Relaxed structures: La2PtAu

The amount of Sr in La2PtAu was varied, by putting it in place of one La atom (next to 3 Au and 4 Pt) in cells of 24, 16 and 8 atoms. In each cell the atoms and the lattice relaxed.

Sr substituting for La (next to 3 Au and 4 Pt) in La2PtAu (Amm2), 8.33% Sr, relaxed in PBEsol (VASP):
{"group": "Imm2", "cell": {"a": 9.308, "b": 11.938, "c": 11.024}, "sites": [["Au", "2a", 0, 0, 0.5803], ["Au", "2b", 0, 0.5, 0.0883], ["Au", "4d", 0, 0.1695, 0.0857], ["Au", "4d", 0, 0.3325, 0.5889], ["La", "2b", 0, 0.5, 0.3665], ["La", "4c", 0.2493, 0, 0.1332], ["La", "4d", 0, 0.1652, 0.3641], ["La", "4d", 0, 0.3353, 0.8658], ["La", "8e", 0.2498, 0.1666, 0.639], ["Pt", "4c", 0.2478, 0.5, 0.9076], ["Pt", "8e", 0.2426, 0.3268, 0.4138], ["Sr", "2a", 0, 0, 0.863]]}

Sr substituting for La (next to 3 Au and 4 Pt) in La2PtAu (Amm2), 12.5% Sr, relaxed in PBEsol (VASP):
16
Lattice="4.6742 -1.9917 5.4888 -4.6742 1.9917 5.4888 -0.0004 -7.9677 0" pbc="T T T"
Au -0.02 -5.931 0.95
Au 0.019 -2.037 0.95
La -0.072 -5.975 4.006
La 0.072 -1.993 4.006
Pt 2.273 -7.845 4.502
Pt -2.274 -0.123 4.502
Pt 2.276 -4.099 4.554
Pt -2.277 -3.869 4.554
Au 0 0 6.394
Au 0 -3.984 6.458
La -2.367 -5.954 6.974
La 2.314 -5.961 7.01
La -2.314 -2.006 7.01
La 2.367 -2.014 6.974
La 0 -3.984 9.494
Sr 0 0 9.481

Sr substituting for La (next to 3 Au and 4 Pt) in La2PtAu (Amm2), 25% Sr, relaxed in PBEsol (VASP):
8
Lattice="0 -1.9989 -5.4477 -4.7205 3.9883 0.0034 4.7205 3.9883 0.0034" pbc="T T T"
Au 0 4.027 -4.572
Au 0 -0.046 -4.481
La -2.331 1.989 -3.963
La 2.331 1.989 -3.963
La 0 0.011 -1.469
Sr 0 3.987 -1.505
Pt -2.343 1.989 -0.908
Pt 2.343 1.989 -0.908
